Computed properties of Co4Ag (C2)

The starting structure is that of Co (P6_3/mmc), with 1/5 of the Co replaced by Ag in one ordered arrangement.

We optimised the atoms and lattice with plane-wave PBEsol in VASP, keeping the symmetry. For comparison we relaxed it with the machine-learned potential PET-OMat-S.

Computing times, on virtual CPUs of a shared server
Method | k-points | One run
PBEsol (VASP) | 9×9×5 | 4.5 min on 12 CPUs
PET-OMat-S | n/a | under 1 s on 1 CPU
One run is the wall time to compute the 10-atom cell from scratch, at fixed geometry with those k-points, plus any analysis of its bands, orbitals and charges, which differs between methods.

The density of states is a broadened average over interpolated bands, and can be 20% or more from the value at the Fermi level itself. The spins were started parallel, and another order may lie lower.

Monoclinic, C2 (No. 5), with a = 8.462 Å, b = 4.382 Å, c = 6.671 Å, β = 107.9°
Co 2b (0, 0.878, 1/2), 4c (0.089, 0.926, 0.175), 4c (0.130, 0.245, 0.754), 2a (0, 0.428, 0), 4c (0.301, 0.251, 0.105)
Ag 4c (0.169, 0.425, 0.405)

At 0 K, PET-OMat-S finds no imaginary vibration in a supercell of 80 atoms. In PBEsol it is unstable against its elements.

Property | PBEsol | PET-OMat-S
Formation energy (eV/atom) | 0.263 | 0.246
Spin moment per atom (μB) | 1.29 | n/a
Volume per atom (Å³) | 11.77 | 12.46
Bulk modulus (GPa) | n/a | 149
Density of states at E_F (states/eV per atom) | 1.02 | n/a

It has no band gap in PBEsol, and the states at the Fermi level are mainly Co d.